Relaxed structures: Ba6NiCu

In Ba6NiCu, one Ni atom in 4 was replaced by Co, Zn or Au. All runs used one cell of 32 atoms, in which the atoms and the lattice relaxed.

Ba6NiCu (P-31c), relaxed in r2SCAN+rVV10:
{"group": "P-31c", "cell": {"a": 7.755, "c": 14.934}, "sites": [["Ba", "12i", 0.0046, 0.3244, 0.6217], ["Cu", "2d", "1/3", "2/3", 0.75], ["Ni", "2b", 0, 0, 0]]}

Co substituting for Ni in Ba6NiCu (P-31c), 1 in 4, relaxed in r2SCAN:
{"group": "P-3", "cell": {"a": 7.833, "c": 30.113}, "sites": [["Ba", "6g", 0.0067, 0.3241, 0.561], ["Ba", "6g", 0.007, 0.6828, 0.6897], ["Ba", "6g", 0.0074, 0.3181, 0.0592], ["Ba", "6g", 0.0076, 0.6826, 0.1884], ["Co", "1a", 0, 0, 0], ["Cu", "2d", "1/3", "2/3", 0.124], ["Cu", "2d", "1/3", "2/3", 0.6253], ["Ni", "1b", 0, 0, 0.5], ["Ni", "2c", 0, 0, 0.2494]]}

Co substituting for Ni in Ba6NiCu (P-31c), 1 in 4, relaxed in PBEsol:
{"group": "P-3", "cell": {"a": 7.606, "c": 29.133}, "sites": [["Ba", "6g", 0.0033, 0.3181, 0.0594], ["Ba", "6g", 0.0033, 0.3244, 0.5611], ["Ba", "6g", 0.0035, 0.6791, 0.6896], ["Ba", "6g", 0.0043, 0.6789, 0.1882], ["Co", "1a", 0, 0, 0], ["Cu", "2d", "1/3", "2/3", 0.1237], ["Cu", "2d", "1/3", "2/3", 0.6253], ["Ni", "1b", 0, 0, 0.5], ["Ni", "2c", 0, 0, 0.2493]]}

Co substituting for Ni in Ba6NiCu (P-31c), 1 in 4, relaxed in r2SCAN+rVV10:
{"group": "P-3", "cell": {"a": 7.739, "c": 29.821}, "sites": [["Ba", "6g", 0.0042, 0.3244, 0.5611], ["Ba", "6g", 0.0045, 0.68, 0.6896], ["Ba", "6g", 0.0046, 0.3183, 0.0593], ["Ba", "6g", 0.0052, 0.6798, 0.1883], ["Co", "1a", 0, 0, 0], ["Cu", "2d", "1/3", "2/3", 0.1238], ["Cu", "2d", "1/3", "2/3", 0.6253], ["Ni", "1b", 0, 0, 0.5], ["Ni", "2c", 0, 0, 0.2493]]}

Co substituting for Ni in Ba6NiCu (P-31c), 1 in 4, relaxed in HSE06:
{"group": "P-3", "cell": {"a": 7.91, "c": 30.343}, "sites": [["Ba", "6g", 0.005, 0.3217, 0.5607], ["Ba", "6g", 0.0053, 0.3139, 0.0586], ["Ba", "6g", 0.0054, 0.6835, 0.69], ["Ba", "6g", 0.0058, 0.6832, 0.1886], ["Co", "1a", 0, 0, 0], ["Cu", "2d", "1/3", "2/3", 0.1238], ["Cu", "2d", "1/3", "2/3", 0.6253], ["Ni", "1b", 0, 0, 0.5], ["Ni", "2c", 0, 0, 0.2493]]}

Zn substituting for Ni in Ba6NiCu (P-31c), 1 in 4, relaxed in r2SCAN:
{"group": "P-3", "cell": {"a": 7.892, "c": 30.325}, "sites": [["Ba", "6g", 0.0055, 0.6835, 0.1921], ["Ba", "6g", 0.0056, 0.3443, 0.0652], ["Ba", "6g", 0.0076, 0.6836, 0.6876], ["Ba", "6g", 0.0078, 0.324, 0.5602], ["Cu", "2d", "1/3", "2/3", 0.1292], ["Cu", "2d", "1/3", "2/3", 0.624], ["Ni", "1b", 0, 0, 0.5], ["Ni", "2c", 0, 0, 0.252], ["Zn", "1a", 0, 0, 0]]}

Zn substituting for Ni in Ba6NiCu (P-31c), 1 in 4, relaxed in PBEsol:
{"group": "P-3", "cell": {"a": 7.659, "c": 29.384}, "sites": [["Ba", "6g", 0.0019, 0.68, 0.192], ["Ba", "6g", 0.0028, 0.3449, 0.0653], ["Ba", "6g", 0.004, 0.6796, 0.6874], ["Ba", "6g", 0.004, 0.3241, 0.5604], ["Cu", "2d", "1/3", "2/3", 0.1295], ["Cu", "2d", "1/3", "2/3", 0.6239], ["Ni", "1b", 0, 0, 0.5], ["Ni", "2c", 0, 0, 0.2522], ["Zn", "1a", 0, 0, 0]]}

Zn substituting for Ni in Ba6NiCu (P-31c), 1 in 4, relaxed in r2SCAN+rVV10:
{"group": "P-3", "cell": {"a": 7.799, "c": 30.029}, "sites": [["Ba", "6g", 0.0024, 0.6806, 0.192], ["Ba", "6g", 0.0034, 0.3451, 0.0651], ["Ba", "6g", 0.005, 0.6806, 0.6875], ["Ba", "6g", 0.0053, 0.3242, 0.5603], ["Cu", "2d", "1/3", "2/3", 0.1295], ["Cu", "2d", "1/3", "2/3", 0.624], ["Ni", "1b", 0, 0, 0.5], ["Ni", "2c", 0, 0, 0.2521], ["Zn", "1a", 0, 0, 0]]}

Zn substituting for Ni in Ba6NiCu (P-31c), 1 in 4, relaxed in HSE06:
{"group": "P-3", "cell": {"a": 7.98, "c": 30.58}, "sites": [["Ba", "6g", 0.004, 0.6843, 0.1927], ["Ba", "6g", 0.0046, 0.3427, 0.0655], ["Ba", "6g", 0.0061, 0.6846, 0.6877], ["Ba", "6g", 0.0062, 0.3215, 0.5599], ["Cu", "2d", "1/3", "2/3", 0.1298], ["Cu", "2d", "1/3", "2/3", 0.6239], ["Ni", "1b", 0, 0, 0.5], ["Ni", "2c", 0, 0, 0.2522], ["Zn", "1a", 0, 0, 0]]}

Au substituting for Ni in Ba6NiCu (P-31c), 1 in 4, relaxed in r2SCAN:
{"group": "P-3", "cell": {"a": 7.884, "c": 30.274}, "sites": [["Au", "1a", 0, 0, 0], ["Ba", "6g", 0.0058, 0.3362, 0.064], ["Ba", "6g", 0.0061, 0.6836, 0.1912], ["Ba", "6g", 0.0074, 0.6834, 0.688], ["Ba", "6g", 0.0076, 0.324, 0.5604], ["Cu", "2d", "1/3", "2/3", 0.1279], ["Cu", "2d", "1/3", "2/3", 0.6243], ["Ni", "1b", 0, 0, 0.5], ["Ni", "2c", 0, 0, 0.2516]]}

Au substituting for Ni in Ba6NiCu (P-31c), 1 in 4, relaxed in PBEsol:
{"group": "P-3", "cell": {"a": 7.659, "c": 29.335}, "sites": [["Au", "1a", 0, 0, 0], ["Ba", "6g", 0.0026, 0.6801, 0.1914], ["Ba", "6g", 0.0033, 0.3373, 0.0644], ["Ba", "6g", 0.004, 0.6797, 0.6877], ["Ba", "6g", 0.0042, 0.3241, 0.5605], ["Cu", "2d", "1/3", "2/3", 0.1285], ["Cu", "2d", "1/3", "2/3", 0.6241], ["Ni", "1b", 0, 0, 0.5], ["Ni", "2c", 0, 0, 0.2518]]}

Au substituting for Ni in Ba6NiCu (P-31c), 1 in 4, relaxed in r2SCAN+rVV10:
{"group": "P-3", "cell": {"a": 7.792, "c": 29.977}, "sites": [["Au", "1a", 0, 0, 0], ["Ba", "6g", 0.0034, 0.6809, 0.1912], ["Ba", "6g", 0.004, 0.3369, 0.064], ["Ba", "6g", 0.0049, 0.6806, 0.688], ["Ba", "6g", 0.0052, 0.3242, 0.5605], ["Cu", "2d", "1/3", "2/3", 0.1282], ["Cu", "2d", "1/3", "2/3", 0.6243], ["Ni", "1b", 0, 0, 0.5], ["Ni", "2c", 0, 0, 0.2516]]}

Au substituting for Ni in Ba6NiCu (P-31c), 1 in 4, relaxed in HSE06:
{"group": "P-3", "cell": {"a": 7.971, "c": 30.49}, "sites": [["Au", "1a", 0, 0, 0], ["Ba", "6g", 0.0047, 0.6845, 0.1915], ["Ba", "6g", 0.0049, 0.3339, 0.0638], ["Ba", "6g", 0.0058, 0.6844, 0.6883], ["Ba", "6g", 0.006, 0.3215, 0.5601], ["Cu", "2d", "1/3", "2/3", 0.1281], ["Cu", "2d", "1/3", "2/3", 0.6243], ["Ni", "1b", 0, 0, 0.5], ["Ni", "2c", 0, 0, 0.2515]]}
